Relaxed structures from a DFT study of Ag on Mg's site in MgO (Fm-3m)

They can include metastable forms and reference structures, such as a clean host or a free molecule. Learned potentials proposed many of the starting structures, and made any amorphous part.

A periodic cell (AgMg38O39, charge -1), relaxed in HSE06:
78
Lattice="-6.306 4.204 6.306 -6.306 -6.306 4.204 6.306 4.204 6.306" pbc="T T T"
O -2.101 -2.099 2.093
Mg -2.095 0.001 2.091
O 0.001 0.001 2.291
Mg -4.209 -4.213 4.196
O -4.185 -2.086 4.193
Mg -2.101 -2.096 4.193
Mg -4.201 0.006 4.208
O -2.119 0.004 4.218
Mg 0.001 0.008 4.244
O -4.204 2.106 4.205
Mg -2.096 2.1 4.205
O 0.001 2.12 4.216
Mg 2.097 2.1 4.204
Mg -6.304 -4.214 6.29
O -4.203 -4.212 6.296
O -6.306 -2.094 6.31
Mg -4.202 -2.111 6.293
O -2.119 -2.11 6.284
Mg -6.305 -0.047 6.311
O -4.186 -0.02 6.308
Mg -2.103 -0.01 6.309
O 0.001 0.006 6.291
O -6.306 1.907 6.305
Mg -4.21 2.107 6.305
O -2.084 2.082 6.307
Mg 0 2.091 6.308
O 2.085 2.081 6.306
O 0.002 4.202 6.302
O 4.006 4.202 6.302
O -8.39 -2.109 8.384
Mg -6.306 -2.11 8.395
O -4.221 -2.109 8.385
Mg -2.096 -2.107 8.412
Mg -8.402 -0.006 8.403
O -6.304 -0.019 8.423
Mg -4.207 -0.008 8.404
O -2.1 -0.006 8.409
Mg 0.002 -0.013 8.411
Mg -6.306 2.112 8.395
O -4.204 2.105 8.398
Mg -2.096 2.105 8.404
O 0.001 2.117 8.385
Mg 2.098 2.105 8.403
Mg -4.208 4.205 8.396
O -2.084 4.207 8.422
Mg 0.001 4.208 8.412
O 2.086 4.207 8.423
O -10.308 -2.104 10.505
Mg -8.354 -2.104 10.505
Mg -4.254 -2.104 10.506
O -8.391 0.017 10.5
Mg -6.306 0.006 10.5
O -4.221 0.017 10.501
Mg -2.096 -0.01 10.503
O 0 0.192 10.502
O -6.303 2.092 10.515
Mg -4.199 2.108 10.499
O -2.117 2.117 10.499
Mg 0.002 2.145 10.496
O -4.186 4.208 10.523
Mg -2.103 4.208 10.513
O 0.001 4.193 10.497
O -2.101 6.309 10.511
Mg 0 6.313 10.517
Mg -8.401 -0.001 12.602
O -6.304 -0.021 12.591
Mg -4.207 -0.002 12.603
O -2.1 -0.007 12.603
Mg -6.306 2.09 12.563
O -4.187 2.094 12.59
Mg -2.103 2.093 12.599
Mg -4.201 4.194 12.614
O -2.117 4.184 12.614
Mg -2.096 6.312 12.611
O -6.305 2.097 14.516
Mg -4.21 2.098 14.717
O -4.203 4.197 14.715
Ag -6.305 2.101 16.812

A periodic cell (AgMg38O39, charge -3), relaxed in HSE06:
78
Lattice="-6.306 4.204 6.306 -6.306 -6.306 4.204 6.306 4.204 6.306" pbc="T T T"
O -2.117 -2.106 2.101
Mg -2.088 0.003 2.072
O -0.006 0.01 2.354
Mg -4.235 -4.23 4.194
O -4.19 -2.074 4.19
Mg -2.116 -2.091 4.188
Mg -4.205 0.009 4.212
O -2.13 0.007 4.226
O -4.204 2.096 4.197
Mg -2.106 2.101 4.204
O -0.009 2.137 4.224
Mg 2.089 2.1 4.205
Mg -0.007 0.019 4.265
Mg -6.313 -4.228 6.264
O -4.203 -4.202 6.304
O -6.314 -2.089 6.314
Mg -4.206 -2.115 6.289
O -2.13 -2.113 6.274
Mg -6.313 -0.071 6.321
O -4.189 -0.031 6.311
Mg -2.115 -0.014 6.312
O -0.008 0.01 6.287
O -6.311 1.836 6.314
Mg -4.235 2.125 6.307
O -2.081 2.073 6.305
Mg -0.008 2.084 6.308
O 2.065 2.073 6.306
Mg 2.017 4.201 6.301
O 3.927 4.202 6.303
O -8.387 -2.107 8.377
Mg -6.314 -2.109 8.388
O -4.24 -2.108 8.377
Mg -2.087 -2.109 8.429
Mg -8.413 -0.007 8.404
O -6.315 -0.027 8.438
Mg -4.217 -0.007 8.404
O -2.118 0 8.4
Mg -0.008 -0.039 8.428
Mg -6.313 2.137 8.379
O -4.203 2.098 8.407
Mg -2.105 2.105 8.403
O -0.007 2.126 8.369
Mg 2.09 2.105 8.403
Mg -4.235 4.207 8.378
O -2.082 4.206 8.431
Mg -0.009 4.208 8.42
O 2.064 4.205 8.431
O -10.255 -2.103 10.506
Mg -8.342 -2.103 10.506
O -6.314 -2.104 10.506
Ag -0.014 -2.105 10.504
O -8.387 0.026 10.502
Mg -6.315 0.015 10.5
O -4.242 0.025 10.502
Mg -2.087 -0.028 10.5
O -0.005 0.261 10.495
O -6.315 2.09 10.52
Mg -4.207 2.112 10.494
O -2.131 2.127 10.496
Mg -0.008 2.169 10.487
O -4.189 4.211 10.533
Mg -2.115 4.212 10.519
O -0.008 4.188 10.494
O -2.118 6.299 10.503
Mg -0.007 6.327 10.544
Mg -6.313 2.081 12.541
Mg -8.411 -0.002 12.602
O -6.314 -0.038 12.584
Mg -4.217 -0.003 12.603
O -2.118 0.002 12.609
O -4.189 2.091 12.579
Mg -2.116 2.089 12.595
Mg -4.206 4.189 12.618
O -2.131 4.174 12.617
Mg -2.087 6.328 12.613
O -6.311 2.089 14.451
Mg -4.234 2.095 14.735
O -4.205 4.204 14.705

A periodic cell (AgMg38O39, charge -2, net moment 1 μB), relaxed in HSE06:
78
Lattice="-6.306 4.204 6.306 -6.306 -6.306 4.204 6.306 4.204 6.306" pbc="T T T"
O -2.102 -2.106 2.097
Mg -2.088 -0.001 2.081
O 0.002 0.004 2.316
Mg -4.212 -4.223 4.196
O -4.185 -2.085 4.192
Mg -2.105 -2.095 4.192
Mg -4.198 0.003 4.21
O -2.119 0.005 4.22
O -4.198 2.098 4.201
Mg -2.095 2.099 4.205
O 0.004 2.126 4.22
Mg 2.102 2.099 4.205
Mg 0.002 0.01 4.251
Mg -6.306 -4.22 6.279
O -4.201 -4.208 6.301
O -6.303 -2.092 6.31
Mg -4.197 -2.113 6.292
O -2.118 -2.115 6.28
Mg -6.303 -0.056 6.316
O -4.182 -0.025 6.31
Mg -2.103 -0.016 6.308
O 0.003 0.006 6.288
O -6.304 1.878 6.308
Mg -4.214 2.114 6.306
O -2.076 2.073 6.306
Mg 0.002 2.086 6.307
O 2.08 2.074 6.306
Ag -6.303 4.201 6.304
O -3.98 4.201 6.3
Mg -2.044 4.199 6.302
O 0.001 4.2 6.301
Mg 2.046 4.2 6.302
O -8.381 -2.11 8.381
Mg -6.303 -2.11 8.39
O -4.225 -2.11 8.381
Mg -2.087 -2.11 8.418
Mg -8.404 -0.01 8.405
O -6.307 -0.023 8.43
Mg -4.209 -0.008 8.404
O -2.106 -0.005 8.403
Mg 0 -0.027 8.418
Mg -6.303 2.121 8.39
O -4.199 2.099 8.403
Mg -2.096 2.104 8.403
O 0.002 2.118 8.376
Mg 2.101 2.104 8.404
Mg -4.213 4.204 8.389
O -2.075 4.205 8.427
Mg 0.003 4.205 8.416
O 2.081 4.205 8.426
O -2.324 -2.104 10.503
O -8.379 0.019 10.502
Mg -6.301 0.009 10.499
O -4.224 0.019 10.501
Mg -2.086 -0.017 10.501
O 0.004 0.218 10.497
O -6.306 2.087 10.52
Mg -4.199 2.109 10.498
O -2.119 2.122 10.498
Mg 0.001 2.152 10.491
O -4.183 4.209 10.527
Mg -2.105 4.209 10.517
O 0.001 4.187 10.495
O -2.101 6.303 10.508
Mg 0.004 6.316 10.528
Mg -8.404 -0.005 12.604
O -6.306 -0.032 12.587
Mg -4.207 -0.004 12.603
O -2.104 -0.005 12.607
Mg -6.303 2.084 12.557
O -4.183 2.089 12.587
Mg -2.104 2.091 12.598
Mg -4.197 4.188 12.615
O -2.117 4.18 12.616
Mg -2.088 6.319 12.612
O -6.303 2.091 14.493
Mg -4.213 2.094 14.725
O -4.202 4.2 14.71

A periodic cell (AgMg38O39, charge +3), relaxed in DD-RSH-CAM:
78
Lattice="-6.306 4.204 6.306 -6.306 -6.306 4.204 6.306 4.204 6.306" pbc="T T T"
O 0.001 0.002 1.962
O -2.09 -2.087 2.083
Mg -2.156 0.002 2.151
Mg -4.148 -4.154 4.197
O -4.222 -2.105 4.199
Mg -2.106 -2.098 4.19
Mg -4.198 0.009 4.206
O -2.083 -0.001 4.199
O -4.215 2.115 4.215
Mg -2.101 2.1 4.202
O 0.001 2.079 4.197
Mg 2.103 2.1 4.202
Mg 0 0.011 4.297
O -4.215 -4.22 6.286
O -6.305 -2.126 6.278
Mg -4.197 -2.115 6.295
O -2.081 -2.105 6.304
Mg -6.306 -0.099 6.315
O -4.223 -0.001 6.302
Mg -2.107 -0.008 6.311
O 0.001 -0.026 6.323
Mg -4.148 2.048 6.304
O -2.103 2.115 6.306
Mg 0.001 2.098 6.306
O 2.105 2.115 6.306
O -6.305 2.237 6.305
O -4.336 4.202 6.302
Mg -2.001 4.202 6.301
O 0.002 4.202 6.302
Mg 2.005 4.202 6.301
O 4.34 4.202 6.302
Mg -6.305 -4.159 6.352
O -8.409 -2.108 8.419
Mg -6.305 -2.11 8.402
O -4.201 -2.108 8.419
Mg -2.156 -2.107 8.352
Mg -8.406 -0.003 8.404
O -6.304 0 8.38
Mg -4.202 -0.004 8.404
O -2.088 -0.017 8.417
Mg 0.002 0.047 8.357
O -4.217 2.116 8.39
Mg -2.103 2.102 8.404
O 0 2.097 8.426
Mg 2.102 2.103 8.404
O -2.103 4.207 8.388
Mg 0.001 4.207 8.407
O 2.105 4.207 8.388
Mg -6.306 2.05 8.45
Mg -4.147 4.205 8.457
O 0.001 -0.136 10.503
O -8.409 -0.018 10.501
Mg -6.305 0 10.5
O -4.202 -0.018 10.502
Mg -2.156 0.05 10.503
O -6.304 2.124 10.483
Mg -4.196 2.106 10.496
O -2.08 2.098 10.505
Mg 0.002 2.2 10.492
O -4.223 4.203 10.504
Mg -2.107 4.212 10.512
O 0 4.225 10.53
O -2.089 6.318 10.521
Mg 0.001 6.258 10.455
Mg -6.305 2.087 12.507
Mg -8.407 -0.002 12.606
O -6.305 0.019 12.609
Mg -4.203 -0.002 12.606
O -2.089 -0.016 12.592
O -4.222 2.099 12.61
Mg -2.106 2.09 12.6
Mg -4.197 4.195 12.617
O -2.082 4.204 12.608
Mg -2.156 6.252 12.61
Mg -4.148 2.098 14.658
O -4.214 4.187 14.723
O -6.305 2.096 14.84
Ag -6.305 2.101 16.811

A periodic cell (AgMg38O39, charge +2, net moment 1 μB), relaxed in DD-RSH-CAM:
78
Lattice="-6.306 4.204 6.306 -6.306 -6.306 4.204 6.306 4.204 6.306" pbc="T T T"
O 0.001 0.001 1.986
O -2.096 -2.091 2.083
Mg -2.163 -0.002 2.119
Mg -4.141 -4.184 4.2
O -4.218 -2.107 4.202
Mg -2.106 -2.097 4.187
Mg -4.199 0.01 4.206
O -2.085 -0.004 4.195
O -4.208 2.115 4.213
Mg -2.095 2.096 4.195
O 0.001 2.075 4.189
Mg 2.097 2.096 4.195
Mg 0.001 0.005 4.271
Mg -6.305 -4.173 6.331
O -4.207 -4.22 6.288
O -6.305 -2.12 6.276
Mg -4.199 -2.116 6.295
O -2.085 -2.102 6.307
Mg -6.305 -0.069 6.308
O -4.218 0.002 6.299
Mg -2.105 -0.008 6.314
O 0.001 -0.027 6.318
Mg -4.142 2.078 6.302
O -2.083 2.095 6.303
Mg 0.001 2.097 6.306
O 2.084 2.095 6.303
O -6.305 2.204 6.304
Ag -6.304 4.203 6.307
O -8.389 -2.106 8.399
Mg -6.305 -2.108 8.398
O -4.221 -2.106 8.399
Mg -2.163 -2.104 8.382
Mg -8.402 0.002 8.4
O -6.305 0.008 8.378
Mg -4.208 0.002 8.4
O -2.096 -0.015 8.418
Mg 0.001 0.03 8.371
Mg -6.304 2.069 8.436
O -4.207 2.113 8.389
Mg -2.095 2.096 8.407
O 0.002 2.091 8.428
Mg 2.099 2.096 8.407
Mg -4.142 4.203 8.425
O -2.084 4.204 8.408
Mg 0.001 4.207 8.408
O 2.085 4.204 8.408
O -10.435 -2.104 10.505
Mg -8.336 -2.104 10.505
O -6.305 -2.104 10.505
Mg -4.273 -2.104 10.505
O -2.173 -2.104 10.505
O 0.001 -0.106 10.501
O -8.388 0.003 10.503
Mg -6.305 0.001 10.501
O -4.221 0.003 10.503
Mg -2.162 0.02 10.506
O -6.306 2.125 10.49
Mg -4.199 2.107 10.493
O -2.087 2.097 10.508
Mg 0.001 2.166 10.498
O -4.219 4.2 10.501
Mg -2.105 4.214 10.512
O 0.001 4.218 10.53
O -2.096 6.319 10.519
Mg 0.001 6.271 10.475
Mg -6.305 2.094 12.537
Mg -8.401 0.002 12.612
O -6.305 0.023 12.618
Mg -4.209 0.002 12.612
O -2.096 -0.016 12.594
O -4.219 2.102 12.613
Mg -2.105 2.088 12.601
Mg -4.199 4.196 12.62
O -2.087 4.206 12.605
Mg -2.163 6.282 12.608
Mg -4.141 2.1 14.688
O -4.208 4.189 14.725
O -6.305 2.097 14.824

A periodic cell (AgMg38O39, charge +1, net moment 2 μB), relaxed in DD-RSH-CAM:
78
Lattice="-6.306 4.204 6.306 -6.306 -6.306 4.204 6.306 4.204 6.306" pbc="T T T"
O -2.097 -2.097 2.092
Mg -2.129 0 2.124
O 0.001 -0.002 2.129
Mg -4.175 -4.179 4.198
O -4.203 -2.102 4.198
Mg -2.1 -2.1 4.199
Mg -4.203 -0.002 4.204
O -2.101 0 4.201
Mg 0.001 0.002 4.24
O -4.208 2.106 4.206
Mg -2.098 2.1 4.203
O 0.001 2.098 4.201
Mg 2.1 2.1 4.203
Mg -6.305 -4.182 6.328
O -4.208 -4.212 6.295
O -6.305 -2.111 6.298
Mg -4.203 -2.104 6.298
O -2.1 -2.106 6.3
Mg -6.305 -0.043 6.307
O -4.204 -0.004 6.303
Mg -2.101 -0.005 6.301
O 0.001 -0.005 6.308
O -6.305 2.068 6.301
Mg -4.175 2.074 6.303
O -2.099 2.1 6.305
Mg 0.001 2.101 6.301
O 2.101 2.1 6.305
O -8.405 -2.107 8.404
Mg -6.305 -2.104 8.404
O -4.205 -2.107 8.403
Mg -2.129 -2.106 8.377
Mg -8.403 -0.005 8.404
O -6.304 -0.004 8.401
Mg -4.205 -0.005 8.404
O -2.096 -0.009 8.409
Mg 0.002 0.025 8.38
Mg -6.306 2.073 8.427
O -4.209 2.107 8.398
Mg -2.099 2.103 8.403
O 0 2.102 8.406
Mg 2.099 2.103 8.403
Mg -4.174 4.204 8.43
O -2.098 4.205 8.404
Mg 0.001 4.203 8.403
O 2.101 4.205 8.403
O -10.478 -2.104 10.506
Mg -8.366 -2.104 10.506
O -6.305 -2.104 10.506
Mg -4.244 -2.104 10.506
O -2.132 -2.104 10.506
O -8.405 -0.002 10.502
Mg -6.305 -0.003 10.506
O -4.206 -0.002 10.502
Mg -2.129 0.025 10.504
O 0.001 0.03 10.506
O -6.304 2.103 10.499
Mg -4.202 2.104 10.506
O -2.1 2.102 10.504
Mg 0.002 2.141 10.501
O -4.204 4.204 10.507
Mg -2.102 4.202 10.51
O 0.001 4.209 10.509
O -2.096 6.31 10.512
Mg 0.001 6.281 10.479
Mg -8.404 -0.002 12.604
O -6.305 0.001 12.606
Mg -4.206 -0.002 12.604
O -2.096 -0.008 12.601
Mg -6.305 2.096 12.567
O -4.204 2.098 12.606
Mg -2.101 2.1 12.604
Mg -4.203 4.198 12.608
O -2.101 4.2 12.61
Mg -2.129 6.278 12.609
O -6.305 2.1 14.678
Mg -4.175 2.098 14.683
O -4.207 4.195 14.715
Ag -6.305 2.1 16.812

A periodic cell (AgMg38O39, net moment 1 μB), relaxed in DD-RSH-CAM:
78
Lattice="-6.306 4.204 6.306 -6.306 -6.306 4.204 6.306 4.204 6.306" pbc="T T T"
O -2.103 -2.096 2.091
Mg -2.141 0 2.087
O 0.001 -0.002 2.154
Mg -4.163 -4.215 4.198
O -4.196 -2.105 4.199
Mg -2.1 -2.096 4.198
Mg -4.203 -0.001 4.208
O -2.106 -0.001 4.198
Mg 0.001 0 4.219
O -4.201 2.107 4.207
Mg -2.092 2.096 4.2
O 0.001 2.098 4.196
Mg 2.094 2.096 4.2
Mg -6.305 -4.196 6.31
O -4.201 -4.212 6.294
O -6.305 -2.105 6.294
Mg -4.203 -2.105 6.293
O -2.106 -2.105 6.303
Mg -6.305 -0.022 6.304
O -4.196 -0.001 6.302
Mg -2.1 -0.01 6.303
O 0.001 -0.01 6.303
O -6.305 2.038 6.301
Mg -4.163 2.109 6.303
O -2.071 2.077 6.305
Mg 0.001 2.087 6.302
O 2.073 2.077 6.305
O -8.378 -2.108 8.381
Mg -6.305 -2.104 8.39
O -4.232 -2.108 8.38
Mg -2.141 -2.106 8.414
Mg -8.398 -0.003 8.399
O -6.305 0.001 8.402
Mg -4.212 -0.003 8.399
O -2.103 -0.009 8.411
Mg 0.001 0.008 8.395
Mg -6.305 2.091 8.412
O -4.201 2.108 8.397
Mg -2.092 2.101 8.408
O 0.001 2.097 8.405
Mg 2.094 2.101 8.408
Mg -4.163 4.204 8.393
O -2.071 4.206 8.427
Mg 0.001 4.203 8.417
O 2.074 4.206 8.427
O -10.3 -2.104 10.506
Mg -8.345 -2.104 10.506
O -6.305 -2.104 10.506
Mg -4.265 -2.104 10.506
O -2.31 -2.104 10.506
O -8.377 0.021 10.502
Mg -6.305 0.011 10.505
O -4.233 0.021 10.502
Mg -2.141 -0.011 10.504
O 0.001 0.06 10.506
O -6.305 2.109 10.504
Mg -4.203 2.108 10.504
O -2.107 2.099 10.505
Mg 0.001 2.12 10.504
O -4.198 4.203 10.504
Mg -2.101 4.203 10.514
O 0.001 4.203 10.514
O -2.103 6.311 10.513
Mg 0.001 6.294 10.498
Mg -8.398 0.002 12.607
O -6.305 0 12.611
Mg -4.212 0.002 12.607
O -2.103 -0.008 12.6
Mg -6.305 2.099 12.588
O -4.198 2.099 12.609
Mg -2.101 2.099 12.6
Mg -4.203 4.194 12.609
O -2.107 4.203 12.608
Mg -2.141 6.313 12.609
O -6.305 2.1 14.653
Mg -4.163 2.098 14.72
O -4.201 4.195 14.717
Ag -6.305 2.1 16.812

A periodic cell (AgMg38O39, charge -1), relaxed in DD-RSH-CAM:
78
Lattice="-6.306 4.204 6.306 -6.306 -6.306 4.204 6.306 4.204 6.306" pbc="T T T"
O -2.1 -2.099 2.094
Mg -2.098 0.002 2.091
O 0.001 0.001 2.298
Mg -4.205 -4.212 4.195
O -4.185 -2.088 4.192
Mg -2.104 -2.095 4.197
Mg -4.201 0.001 4.208
O -2.12 0.006 4.216
Mg 0.001 0.008 4.243
O -4.204 2.104 4.205
Mg -2.095 2.1 4.207
O 0.001 2.122 4.216
Mg 2.097 2.1 4.207
Mg -6.305 -4.213 6.292
O -4.204 -4.21 6.296
O -6.305 -2.093 6.311
Mg -4.2 -2.107 6.293
O -2.119 -2.111 6.285
Mg -6.305 -0.045 6.312
O -4.185 -0.018 6.309
Mg -2.104 -0.01 6.304
O 0.001 0.008 6.29
O -6.305 1.9 6.304
Mg -4.206 2.106 6.306
O -2.081 2.08 6.308
Mg 0.001 2.092 6.306
O 2.084 2.079 6.308
O -8.387 -2.11 8.383
Mg -6.305 -2.108 8.395
O -4.222 -2.11 8.383
Mg -2.098 -2.108 8.41
Mg -8.401 -0.009 8.403
O -6.305 -0.018 8.425
Mg -4.209 -0.009 8.403
O -2.1 -0.007 8.407
Mg 0.001 -0.012 8.41
Mg -6.305 2.11 8.397
O -4.204 2.105 8.4
Mg -2.095 2.107 8.404
O 0.001 2.116 8.382
Mg 2.097 2.107 8.404
Mg -4.206 4.206 8.397
O -2.082 4.209 8.424
Mg 0.001 4.206 8.412
O 2.084 4.209 8.424
O -10.305 -2.104 10.505
Mg -8.36 -2.104 10.506
O -6.305 -2.104 10.506
Mg -4.25 -2.104 10.506
O -2.305 -2.104 10.505
O -8.387 0.019 10.499
Mg -6.304 0.006 10.502
O -4.222 0.018 10.499
Mg -2.098 -0.008 10.502
O 0.001 0.198 10.502
O -6.305 2.09 10.517
Mg -4.201 2.108 10.503
O -2.12 2.116 10.498
Mg 0.001 2.143 10.495
O -4.184 4.209 10.522
Mg -2.103 4.205 10.514
O 0.001 4.191 10.496
O -2.1 6.308 10.511
Mg 0.001 6.311 10.515
Mg -8.401 -0.001 12.601
O -6.305 -0.024 12.592
Mg -4.209 -0.001 12.601
O -2.1 -0.006 12.603
Mg -6.305 2.09 12.564
O -4.184 2.093 12.591
Mg -2.103 2.097 12.599
Mg -4.2 4.194 12.61
O -2.119 4.186 12.615
Mg -2.098 6.311 12.611
O -6.305 2.097 14.509
Mg -4.206 2.096 14.716
O -4.204 4.197 14.713
Ag -6.305 2.1 16.812

A periodic cell (AgMg38O39, charge -2, net moment 1 μB), relaxed in DD-RSH-CAM:
78
Lattice="-6.306 4.204 6.306 -6.306 -6.306 4.204 6.306 4.204 6.306" pbc="T T T"
O -2.103 -2.104 2.098
Mg -2.091 0.001 2.085
O 0.002 0 2.321
Mg -4.211 -4.22 4.195
O -4.181 -2.084 4.192
Mg -2.103 -2.097 4.195
Mg -4.197 0.001 4.208
O -2.12 0.004 4.221
O -4.199 2.098 4.201
Mg -2.094 2.098 4.207
O 0.002 2.125 4.222
Mg 2.098 2.098 4.207
Mg 0.002 0.008 4.253
Mg -6.303 -4.221 6.285
O -4.198 -4.207 6.3
O -6.304 -2.093 6.314
Mg -4.198 -2.111 6.293
O -2.12 -2.113 6.281
Mg -6.304 -0.058 6.314
O -4.182 -0.025 6.309
Mg -2.104 -0.013 6.307
O 0.002 0.008 6.29
O -6.304 1.872 6.305
Mg -4.211 2.111 6.306
O -2.075 2.076 6.308
Mg 0.002 2.087 6.309
O 2.08 2.075 6.308
Ag -6.304 4.2 6.303
O -3.975 4.201 6.301
Mg -2.042 4.2 6.302
O 0.003 4.2 6.302
Mg 2.047 4.2 6.302
O 3.979 4.2 6.301
O -8.382 -2.112 8.381
Mg -6.304 -2.112 8.393
O -4.227 -2.112 8.381
Mg -2.091 -2.11 8.417
Mg -8.399 -0.011 8.403
O -6.303 -0.026 8.429
Mg -4.207 -0.011 8.403
O -2.102 -0.005 8.403
Mg 0.003 -0.02 8.418
Mg -6.304 2.115 8.39
O -4.199 2.1 8.403
Mg -2.095 2.105 8.404
O 0.002 2.122 8.378
Mg 2.098 2.105 8.404
Mg -4.211 4.205 8.391
O -2.076 4.206 8.426
Mg 0.002 4.207 8.415
O 2.08 4.206 8.426
O -8.382 0.019 10.5
Mg -6.305 0.008 10.499
O -4.227 0.019 10.499
Mg -2.092 -0.016 10.501
O 0.002 0.223 10.501
O -6.303 2.086 10.518
Mg -4.197 2.107 10.501
O -2.12 2.12 10.498
Mg 0.003 2.152 10.493
O -4.181 4.208 10.527
Mg -2.104 4.205 10.515
O 0.002 4.188 10.493
O -2.104 6.302 10.507
Mg 0.002 6.315 10.523
Mg -8.399 -0.003 12.6
O -6.303 -0.03 12.586
Mg -4.207 -0.003 12.601
O -2.102 -0.003 12.606
Mg -6.304 2.086 12.555
O -4.182 2.091 12.587
Mg -2.104 2.093 12.599
Mg -4.198 4.191 12.613
O -2.121 4.179 12.615
Mg -2.091 6.314 12.612
O -6.304 2.095 14.487
Mg -4.211 2.094 14.722
O -4.198 4.199 14.709

A periodic cell (AgMg38O39, charge -3), relaxed in DD-RSH-CAM:
78
Lattice="-6.306 4.204 6.306 -6.306 -6.306 4.204 6.306 4.204 6.306" pbc="T T T"
O -2.118 -2.107 2.103
Mg -2.092 0.004 2.075
O -0.005 0.005 2.361
Mg -4.23 -4.227 4.194
O -4.188 -2.074 4.191
Mg -2.116 -2.093 4.191
Mg -4.206 0.006 4.21
O -2.133 0.007 4.227
O -4.203 2.095 4.197
Mg -2.104 2.1 4.207
O -0.008 2.133 4.229
Mg 2.088 2.1 4.207
Mg -0.008 0.014 4.268
Mg -6.314 -4.228 6.272
O -4.203 -4.2 6.305
O -6.314 -2.09 6.317
Mg -4.205 -2.112 6.291
O -2.133 -2.113 6.274
Mg -6.314 -0.073 6.318
O -4.188 -0.032 6.31
Mg -2.116 -0.013 6.31
O -0.008 0.014 6.288
O -6.312 1.83 6.309
Mg -4.231 2.122 6.308
O -2.079 2.073 6.307
Mg -0.008 2.085 6.312
O 2.062 2.072 6.307
O 3.925 4.202 6.303
O -8.385 -2.109 8.377
Mg -6.314 -2.114 8.389
O -4.244 -2.11 8.377
Mg -2.092 -2.11 8.426
Mg -8.41 -0.01 8.403
O -6.314 -0.034 8.435
Mg -4.218 -0.01 8.403
O -2.118 0.001 8.399
Mg -0.007 -0.031 8.428
Mg -6.314 2.129 8.379
O -4.204 2.097 8.409
Mg -2.104 2.108 8.404
O -0.008 2.132 8.372
Mg 2.088 2.108 8.404
Mg -4.23 4.208 8.381
O -2.078 4.208 8.431
Mg -0.008 4.212 8.418
O 2.062 4.208 8.431
O -10.251 -2.103 10.506
Mg -8.343 -2.104 10.506
O -6.314 -2.104 10.506
Mg -4.288 -2.104 10.505
Ag -0.012 -2.105 10.504
O -8.385 0.026 10.5
Mg -6.314 0.013 10.495
O -4.244 0.026 10.499
Mg -2.092 -0.024 10.5
O -0.005 0.267 10.499
O -6.314 2.085 10.519
Mg -4.206 2.111 10.497
O -2.132 2.129 10.497
Mg -0.008 2.171 10.49
O -4.188 4.211 10.534
Mg -2.116 4.21 10.516
O -0.009 4.188 10.49
O -2.118 6.299 10.503
Mg -0.007 6.327 10.535
Mg -6.314 2.085 12.538
Mg -8.41 -0.002 12.6
O -6.314 -0.035 12.578
Mg -4.218 -0.001 12.6
O -2.118 0.004 12.61
O -4.188 2.092 12.579
Mg -2.116 2.092 12.597
Mg -4.206 4.191 12.616
O -2.133 4.173 12.616
Mg -2.092 6.325 12.614
O -6.311 2.094 14.445
Mg -4.23 2.094 14.732
O -4.203 4.205 14.704
